Computed properties of CdMg3Sn2O8 (Imm2)

This crystal was modelled from CdZn3Sn2O8 (Imm2; itself made from CdIn2O4 by substitution) by replacing Zn by Mg.

VASP relaxed the cell in PBEsol, with PBE PAW potentials (O, Mg, Cd, Sn_d), a 520 eV cutoff, Gaussian smearing of 0.1 eV. A copy was also relaxed with the machine-learned potential MACE-MPA-0.

Computing times, on virtual CPUs of a shared server
Method | k-points | One run
PBEsol (VASP) | 7×7×7 | 1.9 min on 6 CPUs
MACE-MPA-0 | n/a | under 1 s on 1 CPU
One run is the wall time to compute the 14-atom cell from scratch, at fixed geometry with those k-points, plus any analysis of its bands, orbitals and charges, which differs between methods.

data_CdMg3Sn2O8
_symmetry_space_group_name_H-M 'Imm2'
_symmetry_Int_Tables_number 44
_cell_length_a 6.144
_cell_length_b 6.327
_cell_length_c 8.784
_cell_angle_alpha 90
_cell_angle_beta 90
_cell_angle_gamma 90
loop_
_atom_site_label
_atom_site_fract_x
_atom_site_fract_y
_atom_site_fract_z
O1 0 0.2848 0.3543
O2 0.2318 0 0.1224
O3 0 0.2322 0.891
O4 0.2756 0 0.6357
Mg1 0.5 0 0.2634
Mg2 0.2485 0 0.8747
Cd1 0 0 0.4821
Sn1 0 0.25 0.1241

Cd has 4 O at 2.12 to 2.17 Å; Sn has 6 O at 2.03 to 2.13 Å.

Property | PBEsol | MACE-MPA-0
Band gap (eV) | 2.02 | n/a
Formation energy (eV/atom) | −2.137 | −2.191
Volume per atom (Å³) | 12.20 | 12.58
Bulk modulus (GPa) | n/a | 128

In PBEsol the gap is nearly direct; the valence edge is mainly O p; the conduction edge is mainly O s and Sn s.

At 0 K, MACE-MPA-0 finds no imaginary vibration at the zone centre.